Computed properties of Cd3As2O8 (P-1)

Cd3As2O8 was built from Cu3As2O8 (P-1) by replacing Cu by Cd.

How was it computed?
Our DFT code relaxed the cell in r2SCAN, with our DFT code's soft PAW datasets, plane waves to 500 eV, Gaussian smearing of 0.1 eV. A copy was also relaxed with the hybrid HSE06 (our DFT code) and PBEsol (our DFT code).

Computing times, on virtual CPUs of a shared AMD EPYC server
Method | k-points | One run
r2SCAN (our DFT code) | 7×6×5 | 2.9 min on 1 CPU
PBEsol (our DFT code) | 7×6×5 | 2 min on 1 CPU
r2SCAN+rVV10 (our DFT code) | 7×6×5 | 69 s on 4 CPUs
MS0 (VASP) | 7×6×5 | not given
HSE06 (our DFT code) | 4×3×3 | 64 s on 2 CPUs
HSEsol (our DFT code) | 4×3×3 | 56 s on 2 CPUs
One run is the wall time to compute the 13-atom cell from scratch, at fixed geometry with those k-points, plus any analysis of its bands, orbitals and charges, which differs between methods. Semilocal runs correct the energies, forces and stresses of HSE06 (our DFT code) and HSEsol (our DFT code) for a coarse k-mesh, and a single run's time leaves them out.

A machine-learned potential finds that this structure, once disturbed, distorts and gains at least 6 meV per atom. The HSE06 k-mesh is coarse, which can put its gap about 0.05 eV off.

Where are the atoms?
The crystal is triclinic (P-1). Its primitive cell in extended XYZ format, in Å:
13
Lattice="5.492 0.0427 0.049 2.2274 4.9684 -0.1552 0.5003 1.8741 6.7439" pbc="T T T"
O 2.752 4.907 4.668
O 5.468 1.978 1.97
O 2.377 3.023 6.676
O 5.843 3.862 -0.038
O 3.324 3.485 1.14
O 4.896 3.4 5.498
O 2.834 2.132 4.188
O 5.385 4.754 2.45
Cd 0 0 0
Cd 2.207 1.776 2.092
Cd 6.013 5.109 4.545
As 3.215 3.396 5.256
As 5.005 3.489 1.382

What does the calculation predict?
Property | r2SCAN | HSE06 | PBEsol
Band gap (eV) | 2.26 | 3.40 | 1.59
Formation energy (eV/atom) | −1.421 | −1.316 | −1.272
Volume per atom (Å³) | 14.23 | 14.70 | 14.34
Bulk modulus (GPa) | n/a | n/a | 58

In r2SCAN the gap is indirect; the valence edge is mainly O p; the conduction edge is mainly Cd s and O s. PBEsol in the program GPAW has no result, as it didn't converge within the allowed steps.

What is known of its stability?
At 0 K, r2SCAN finds it unstable, with imaginary vibration at the zone centre (down to 36i cm⁻¹).